Relaxed structures: WO3

The amount of N in WO3 was varied, by putting it in place of one O atom in cells of 32, 16 and 8 atoms. In each cell the atoms and the lattice relaxed.

WO3 (Pm-3m), relaxed in WC (GPAW):
{"group": "Pm-3m", "cell": {"a": 3.803}, "sites": [["O", "3d", 0, 0, 0.5], ["W", "1a", 0, 0, 0]]}

N substituting for O in WO3 (Pm-3m), 4.17% N, spin-polarized, relaxed in r2SCAN (VASP):
{"group": "P4/mmm", "cell": {"a": 7.621, "c": 7.651}, "sites": [["N", "1a", 0, 0, 0], ["O", "1b", 0, 0, 0.5], ["O", "1c", 0.5, 0.5, 0], ["O", "1d", 0.5, 0.5, 0.5], ["O", "2e", 0, 0.5, 0.5], ["O", "2f", 0, 0.5, 0], ["O", "8s", 0, 0.2507, 0.2499], ["O", "8t", 0.25, 0.5, 0.25], ["W", "2g", 0, 0, 0.252], ["W", "2h", 0.5, 0.5, 0.25], ["W", "4i", 0, 0.5, 0.2499]]}

N substituting for O in WO3 (Pm-3m), 4.17% N, spin-polarized, relaxed in PBE (VASP):
{"group": "P4/mmm", "cell": {"a": 7.675, "c": 7.699}, "sites": [["N", "1a", 0, 0, 0], ["O", "1b", 0, 0, 0.5], ["O", "1c", 0.5, 0.5, 0], ["O", "1d", 0.5, 0.5, 0.5], ["O", "2e", 0, 0.5, 0.5], ["O", "2f", 0, 0.5, 0], ["O", "8s", 0, 0.2508, 0.2497], ["O", "8t", 0.25, 0.5, 0.25], ["W", "2g", 0, 0, 0.2509], ["W", "2h", 0.5, 0.5, 0.25], ["W", "4i", 0, 0.5, 0.2499]]}

N substituting for O in WO3 (Pm-3m), 8.33% N, spin-polarized, relaxed in r2SCAN (VASP):
{"group": "I4/mmm", "cell": {"a": 7.625, "c": 7.689}, "sites": [["N", "2a", 0, 0, 0], ["O", "2b", 0, 0, 0.5], ["O", "4c", 0, 0.5, 0], ["O", "16n", 0, 0.2506, 0.25], ["W", "4d", 0, 0.5, 0.25], ["W", "4e", 0, 0, 0.2525]]}

N substituting for O in WO3 (Pm-3m), 8.33% N, spin-polarized, relaxed in PBE (VASP):
{"group": "I4/mmm", "cell": {"a": 7.683, "c": 7.724}, "sites": [["N", "2a", 0, 0, 0], ["O", "2b", 0, 0, 0.5], ["O", "4c", 0, 0.5, 0], ["O", "16n", 0, 0.2509, 0.2497], ["W", "4d", 0, 0.5, 0.25], ["W", "4e", 0, 0, 0.2501]]}

N substituting for O in WO3 (Pm-3m), 16.7% N, spin-polarized, relaxed in r2SCAN (VASP):
{"group": "I4/mmm", "cell": {"a": 5.397, "c": 7.751}, "sites": [["N", "2a", 0, 0, 0], ["O", "2b", 0, 0, 0.5], ["O", "8f", 0.25, 0.25, 0.25], ["W", "4e", 0, 0, 0.252]]}

N substituting for O in WO3 (Pm-3m), 16.7% N, spin-polarized, relaxed in PBE (VASP):
{"group": "I4/mmm", "cell": {"a": 5.439, "c": 7.785}, "sites": [["N", "2a", 0, 0, 0], ["O", "2b", 0, 0, 0.5], ["O", "8f", 0.25, 0.25, 0.25], ["W", "4e", 0, 0, 0.2511]]}

N substituting for O in WO3 (Pm-3m), 16.7% N, spin-polarized, relaxed in WC (GPAW):
{"group": "I4/mmm", "cell": {"a": 5.391, "c": 7.727}, "sites": [["N", "2a", 0, 0, 0], ["O", "2b", 0, 0, 0.5], ["O", "8f", 0.25, 0.25, 0.25], ["W", "4e", 0, 0, 0.2513]]}
